Computed properties of Ba2SrPbTeS3 (Pm)

Ba2SrPbTeS3 was modelled from Ba2SrPbSe4 (P2/m) by replacing Se by Te, then replacing 75% of the Te by S in an ordered pattern.

The DFT code relaxed the cell in r2SCAN, with the DFT code's soft PAW datasets, plane waves to 500 eV, Gaussian smearing of 0.02 eV. That geometry also served for the hybrid HSE06. A copy was also relaxed with PBEsol.

Computing times, on virtual CPUs of a shared AMD EPYC server
Method | k-points | One run
r2SCAN | 3×5×3 | 45 s on 1 CPU
PBEsol | 3×5×3 | 32 s on 1 CPU
HSE06 | 2×3×2 | 51 s on 1 CPU
One run is the wall time to compute the 8-atom cell from scratch, at fixed geometry with those k-points, plus any analysis of its bands, orbitals and charges, which differs between methods.

Spin-orbit coupling is left out of the properties listed below, though the crystal holds Pb and Te. The formation energy's elemental references include the S8 molecule.

Method | Band gap (eV) | Formation energy (eV/atom) | Volume per atom (Å³) | Mean static permittivity
r2SCAN | 2.46 | −1.899 | 32.70 | 17.5
HSE06 | 2.85 | n/a | n/a | n/a
PBEsol | 1.94 | −1.650 | 31.26 | 19.1

In r2SCAN the gap is indirect; the valence edge is mainly Te p and S p; the conduction edge is mainly Ba d and Sr d.

At 0 K, r2SCAN finds no imaginary vibration at the zone centre. Its r2SCAN energy of mixing from Ba2SrPbTe4 and Ba2SrPbS4 in the P2/m structure is +27 meV/atom.

The crystal is monoclinic (Pm). Its primitive cell in JSON:
{"lattice_angstrom": [[7.7763, 0.0, -0.0589], [0.0, 4.5139, 0.0], [-2.6589, 0.0, 7.4724]], "species": ["S", "S", "S", "Te", "Sr", "Ba", "Ba", "Pb"], "fractional": [[0.2542, 0.0, 0.7728], [0.7368, 0.0, 0.252], [0.2551, 0.5, 0.2423], [0.7228, 0.5, 0.7333], [0.4875, 0.5, 0.0106], [0.0112, 0.0, 0.0156], [0.0279, 0.5, 0.5068], [0.5045, 0.0, 0.4665]]}